Crystal record: GaB5N4P2 (P3m1)

This crystal was built from AlB5N4P2 (P3m1; itself made from BN by substitution) by replacing Al by Ga.

The geometry is from PBE+D3(BJ) (VASP, 520 eV cutoff) under symmetry constraints.

Computing times, on virtual CPUs of a shared server
Method | k-points | One run
PBE+D3(BJ) (VASP) | 14×14×2 | 3.7 min on 1 CPU
r2SCAN+D3(BJ) (VASP) | 14×14×2 | 29 min on 2 CPUs
One run is the wall time to compute the 12-atom cell from scratch, at fixed geometry with those k-points, plus any analysis of its bands, orbitals and charges, which differs between methods.

A machine-learned potential finds that this structure, once disturbed, distorts and gains at least 303 meV per atom. The density of states is a broadened average over interpolated bands, and can be 20% or more from the value at the Fermi level itself. The formation energy's elemental references include orthorhombic P.

data_GaB5N4P2
_symmetry_space_group_name_H-M 'P3m1'
_symmetry_Int_Tables_number 156
_cell_length_a 2.64
_cell_length_b 2.64
_cell_length_c 21.902
_cell_angle_alpha 90
_cell_angle_beta 90
_cell_angle_gamma 120
loop_
_atom_site_label
_atom_site_fract_x
_atom_site_fract_y
_atom_site_fract_z
B1 0 0 0.076
B2 0 0 0.6343
B3 0 0 0.4214
B4 0 0 0.9231
B5 0 0 0.7093
N1 0.6667 0.3333 0.0754
N2 0.3333 0.6667 0.2123
N3 0.6667 0.3333 0.4209
N4 0.3333 0.6667 0.9228
Ga1 0 0 0.26
P1 0.3333 0.6667 0.5782
P2 0.6667 0.3333 0.7662

Property | PBE+D3(BJ)
Formation energy (eV/atom) | −0.076
Volume per atom (Å³) | 11.02
Density of states within 0.4 eV of E_F (states/eV per atom) | 0.19

It has no band gap in PBE+D3(BJ), and the states at the Fermi level are mainly N p and P p. The tight-binding model GFN1-xTB disagrees on the density of states within 0.4 eV of E_F, giving 0.37 states/eV per atom.